Orthorhombic Cr2SnO5 from first principles

The starting structure is that of Bi2GeO5 (Cmc21), with Bi replaced by Cr, and Ge replaced by Sn.

Method
VASP relaxed the atoms and the lattice in PBE+U, with PBE PAW potentials (O, Cr_pv, Sn_d), a 520 eV cutoff, Gaussian smearing of 0.05 eV, U = 3.7 eV on Cr d and 4×4×4 k-points along the computed cell's own vectors. r2SCAN was run once at that geometry, with no U, from the same starting spins. Its potential for Cr has the 3p shell in the core. The spins are collinear and spin–orbit coupling is left out, so no moment has an orbital part. An atom's moment is the part within a sphere round it, so the atoms' moments needn't add up to the cell's. In a test, such moments on V to Ni lay typically 0.2 to 0.4 μB from measured ordered moments. In a test, a search of spin orders like the one below ended with antiparallel spins for three in four known antiferromagnets, and with parallel ones for seven in eight ferromagnets.

Computing times, on virtual CPUs of a shared server
Method | k-points | Work | Runs | Total CPU time
PBE+U (VASP) | 4×4×4 | 1 cell of 16 atoms, relaxed | 5 | 63 min
r2SCAN (VASP) | 4×4×4 | 1 cell of 16 atoms, fixed geometry | 1 | 41 min
A total includes any relaxation, mostly from another method's geometry, and further runs for band edges, spin states, other properties or references, whose cells and meshes can differ.

A machine-learned potential finds that the relaxed structure, once disturbed, distorts and gains about 38 meV per atom or more. The PBE+U formation energy is against the pure elements, each relaxed by the same method but with no U on Cr. It includes the fitted corrections of Wang et al. (2021) that the Materials Project uses: −0.687 eV for each O and −1.999 eV for each Cr. In a test on known compounds, such values lay typically 0.05 eV per atom from measured enthalpies, and over 0.18 in one case of ten. It doesn't show whether the crystal is stable against other compounds.

Structure
The crystal is orthorhombic, Cmc21 (No. 36), with a = 14.451 Å, b = 5.726 Å, c = 5.224 Å. These and the sites are of the conventional cell, and the computed one has 16 atoms.

Element | Site | Position | Spin moment in PBE+U (μB) | Spin moment in r2SCAN (μB)
O | 8b | 0.2453, 0.3870, 0.0502 | −0.07 | −0.03
O | 8b | 0.1013, 0.0896, 0.9206 | −0.02 | 0.00
O | 4a | 0, 0.3859, 0.4173 | 0.01 | 0.02
Cr | 8b | 0.1860, 0.1244, 0.2236 | 2.97 | 2.91
Sn | 4a | 0, 0.7169, 0.2825 | 0.02 | 0.03

Results
Property | Method and value
Net spin moment of the 16-atom cell | PBE+U gives 12.00 μB, r2SCAN gives 12.00 μB
Formation energy | PBE+U gives −2.010 eV/atom
Volume | PBE+U gives 13.51 Å³ per atom

In PBE+U the state given has parallel spins, and a gap at the computed k-points. Its spins started with sizes of 4 μB on Cr. The crystal was first relaxed from a start with parallel spins, and two other patterns of signs were then tried at that geometry. The first state is the one given. The nearest other had antiparallel spins that cancel, and lay 22 meV per atom of Cr above it. An order that wasn't tried may lie lower. The relaxation kept the symmetry of the atoms and their starting spins. Any distortions of under 0.02 Å were then averaged out.